Computed properties of Mg2CoSn (P63/mmc)

The starting structure is a calculated one from the Alexandria database (agm002344226).

Our DFT code relaxed the cell in r2SCAN, with our DFT code's soft PAW datasets, plane waves to 500 eV, Gaussian smearing of 0.1 eV. That geometry also served for the hybrid HSE06 (our DFT code). A copy was also relaxed with PBEsol (our DFT code) and the machine-learned potential SevenNet-0.

Computing times, on virtual CPUs of a shared AMD EPYC server
Method | k-points | One run
r2SCAN (our DFT code) | 10×10×4 | 35 s on 1 CPU
r2SCAN (VASP) | 10×10×4 | not given
PBEsol (our DFT code) | 10×10×4 | 27 s on 1 CPU
r2SCAN (our DFT code, second run) | 10×10×4 | 28 s on 1 CPU
HSE06 (our DFT code) | 10×10×4 | 50 s on 8 CPUs
SevenNet-0 | n/a | under 1 s on 1 CPU
PBEsol+DMFT (w2dynamics) | 10×10×4 | not given
One run is the wall time to compute the 8-atom cell from scratch, at fixed geometry with those k-points, plus any analysis of its bands, orbitals and charges, which differs between methods. DMFT's k-points and times are for primitive cells, which can have fewer atoms, and one run covers its bands and all the iterations of its loop.

The properties listed below are for a state with no moment on Co. HSE06 tends to make a metal's bands too wide and its moments too large, so a GGA is often nearer to measurement. The density of states is a broadened average over interpolated bands, and can be 20% or more from the value at the Fermi level itself.

The crystal is hexagonal (P63/mmc). Its primitive cell in POSCAR format:
Mg2CoSn
1.0
4.3916 0 0
-2.1958 3.8032 0
0 0 8.6566
Mg Co Sn
4 2 2
Direct
0.3333 0.6667 0.5766
0.6667 0.3333 0.4234
0.6667 0.3333 0.0766
0.3333 0.6667 0.9234
0.3333 0.6667 0.25
0.6667 0.3333 0.75
0 0 0.25
0 0 0.75

At 0 K, PBEsol finds no imaginary vibration at the zone centre.

Property | r2SCAN | HSE06 | PBEsol | SevenNet-0
Formation energy (eV/atom) | −0.036 | n/a | −0.139 | −0.090
Volume per atom (Å³) | 18.07 | n/a | 17.85 | 18.18
Bulk modulus (GPa) | n/a | n/a | 80 | 90
Density of states at E_F (states/eV per atom) | 0.55 | 0.38 | 0.57 | n/a
Shear modulus (GPa) | n/a | n/a | 45 | 32
Debye temperature from elasticity (K) | n/a | n/a | 370 | 315
Highest phonon at Γ (cm⁻¹) | n/a | n/a | 289 | 287

It has no band gap in r2SCAN. It has none in HSE06 either. Dynamical mean-field theory (PBEsol+DMFT in w2dynamics; U = 7.3 eV and J = 0.88 eV on Co d) describes the paramagnet at 600 K. Such results depend on U and J. The paramagnet is a Fermi liquid. It has a mass enhancement of 1.4 and no large unscreened d moment.